Hexagonal Co4GaAlO7 from first principles

The starting structure is that of Zn4InGaO7 (P63/mmc), with Zn replaced by Co, and In replaced by Al.

VASP relaxed the atoms and the lattice in PBE+U, with PBE PAW potentials (O, Al, Co, Ga_d), a 520 eV cutoff, Gaussian smearing of 0.05 eV, U = 3.32 eV on Co d and 8×8×1 k-points along the computed cell's own vectors. r2SCAN was run once at that geometry, with no U, from the same starting spins. The spins are collinear and spin–orbit coupling is left out, so no moment has an orbital part. An atom's moment is the part within a sphere round it, so the atoms' moments needn't add up to the cell's. In a test, such moments on V to Ni lay typically 0.2 to 0.4 μB from measured ordered moments. In a test, a search of spin orders like the one below ended with antiparallel spins for three in four known antiferromagnets, and with parallel ones for seven in eight ferromagnets.

Computing times, on virtual CPUs of a shared Intel Xeon server
Method | k-points | Work | Runs | Total CPU time
PBE+U (VASP) | 8×8×1 | 1 cell of 26 atoms, relaxed | 6 | 2.7 h
r2SCAN (VASP) | 8×8×1 | 1 cell of 26 atoms, fixed geometry | 1 | 62 min
A total includes any relaxation, mostly from another method's geometry, and further runs for band edges, spin states, other properties or references, whose cells and meshes can differ.

The PBE+U formation energy is against the pure elements, each relaxed by the same method but with no U on Co. It includes the fitted corrections of Wang et al. (2021) that the Materials Project uses: −0.687 eV for each O and −1.638 eV for each Co. In a test on known compounds, such values lay typically 0.05 eV per atom from measured enthalpies, and over 0.18 in one case of ten. It doesn't show whether the crystal is stable against other compounds.

The crystal is hexagonal (P63/mmc). Its 26-atom cell in POSCAR format:
Co4GaAlO7
1.0
3.2099 0 0
-1.605 2.7799 0
0 0 33.1229
O Al Co Ga
14 2 8 2
Direct
0.3333 0.6667 0.9728
0.6667 0.3333 0.0272
0.6667 0.3333 0.4728
0.3333 0.6667 0.5272
0 0 0.8915
0 0 0.1085
0 0 0.3915
0 0 0.6085
0.3333 0.6667 0.8109
0.6667 0.3333 0.1891
0.6667 0.3333 0.3109
0.3333 0.6667 0.6891
0 0 0.75
0 0 0.25
0 0 0
0 0 0.5
0.3333 0.6667 0.9125
0.6667 0.3333 0.0875
0.6667 0.3333 0.4125
0.3333 0.6667 0.5875
0 0 0.8317
0 0 0.1683
0 0 0.3317
0 0 0.6683
0.3333 0.6667 0.75
0.6667 0.3333 0.25

Spin moments in μB, in the same order of atoms:
PBE+U: 0.03 −0.03 0.03 −0.03 0.10 −0.10 0.10 −0.10 −0.13 0.13 −0.13 0.13 0.00 0.00 0.00 0.00 2.67 −2.67 2.67 −2.67 −2.66 2.66 −2.66 2.66 0.00 0.00
r2SCAN: 0.04 −0.04 0.04 −0.04 0.14 −0.14 0.14 −0.14 −0.18 0.18 −0.18 0.18 0.00 0.00 0.00 0.00 2.59 −2.59 2.59 −2.59 −2.59 2.59 −2.59 2.59 0.00 0.00

Property | Method and value
Net spin moment of the 26-atom cell | PBE+U gives 0.00 μB, r2SCAN gives 0.00 μB
Formation energy | PBE+U gives −1.807 eV/atom
Volume | PBE+U gives 11.37 Å³ per atom

In PBE+U the state given has antiparallel spins that cancel, and a gap at the computed k-points. Its spins started with sizes of 4 μB on Co. The crystal was first relaxed from a start with parallel spins, and two other patterns of signs were then tried at that geometry. The lower lay 22 meV per atom of Co below the first state, so it was relaxed in its turn and is the one given. The first had parallel spins, with a net moment of 24.00 μB for this cell. An order that wasn't tried may lie lower. The relaxation kept the symmetry of the atoms and their starting spins. Any distortions of under 0.02 Å were then averaged out.